Relaxed structures: GeSiO4

One point defect at a time was put into GeSiO4: O vacancy (site 1 of 4); O vacancy (site 3 of 4); Ge vacancy. The perfect cell has 24 atoms. Its lattice was held, and the atoms relaxed.

A neutral O vacancy (site 1 of 4) in GeSiO4 (P21), 24-atom cell, relaxed in PBEsol (Quantum ESPRESSO):
23
Lattice="4.9909 5.0288 0.0104 4.9909 -5.0288 0.0104 4.9764 0 -7.0177" pbc="T T T"
O 7.483 -2.091 -6.532
O 12.487 -1.818 -6.373
Ge 12.195 1.211 -6.274
Ge 7.155 1.53 -6.07
O 10.477 1.146 -5.859
O 5.465 1.456 -5.625
O 8.023 -4.088 -4.75
O 8.115 1.072 -4.685
Si 9.725 0.971 -4.421
Si 4.593 1.029 -4.314
O 10.008 -0.516 -3.857
O 5.056 -0.448 -3.851
O 10.182 2.039 -3.282
O 4.739 2.046 -3.051
Si 5.374 -1.501 -2.674
Si 10.204 -1.494 -2.59
O 6.806 3.433 -2.25
O 6.912 -1.289 -2.17
O 4.451 -1.265 -1.356
O 9.449 -0.937 -1.249
Ge 2.777 -1.077 -0.902
Ge 7.769 -0.753 -0.732
O 2.463 0.6 -0.512

A neutral O vacancy (site 3 of 4) in GeSiO4 (P21), 24-atom cell, relaxed in PBEsol (Quantum ESPRESSO):
23
Lattice="4.9909 5.0288 0.0104 4.9909 -5.0288 0.0104 4.9764 0 -7.0177" pbc="T T T"
O 7.109 -1.768 -6.568
O 12.482 -1.796 -6.253
Ge 12.212 1.547 -6.212
Ge 7.597 1.482 -5.868
O 10.604 1.08 -5.699
O 5.903 1.066 -5.565
O 8.311 -3.764 -4.901
Si 9.553 0.966 -4.485
Si 4.826 0.987 -4.366
O 9.518 -0.531 -3.863
O 4.858 -0.487 -3.699
O 9.815 1.99 -3.273
O 5.188 2.047 -3.194
Si 10.197 -1.449 -2.683
Si 5.199 -1.611 -2.598
O 6.754 4.017 -2.407
O 6.77 -1.621 -2.175
O 9.409 -1.318 -1.275
O 4.326 -1.443 -1.243
Ge 2.705 -0.859 -0.942
Ge 7.743 -1.09 -0.813
O 7.546 0.661 -0.667
O 2.815 0.82 -0.502

A neutral Ge vacancy in GeSiO4 (P21), 24-atom cell, spin-polarized, relaxed in PBEsol (Quantum ESPRESSO):
23
Lattice="4.9909 5.0288 0.0104 4.9909 -5.0288 0.0104 4.9764 0 -7.0177" pbc="T T T"
O 7.571 -2.115 -6.495
O 10.666 -3.583 -6.137
Ge 12.324 1.213 -6.129
O 7.238 2.977 -6.03
O 10.734 0.971 -5.456
O 8.05 1.103 -5.101
O 8.506 -4.3 -4.93
Si 5.07 1.143 -4.601
Si 9.555 1.155 -4.369
O 10.078 -2.529 -3.724
O 5.676 -0.065 -3.697
O 9.594 2.581 -3.614
O 9.563 -0.02 -3.244
Si 5.298 -1.311 -2.709
Si 10.116 -1.396 -2.574
O 6.645 -1.967 -2.059
O 6.677 3.803 -2.132
O 4.347 -0.862 -1.466
O 4.282 3.205 -1.248
Ge 2.741 -0.962 -0.782
Ge 7.633 -1.522 -0.68
O 7.468 0.251 -0.564
O 2.518 0.683 -0.108
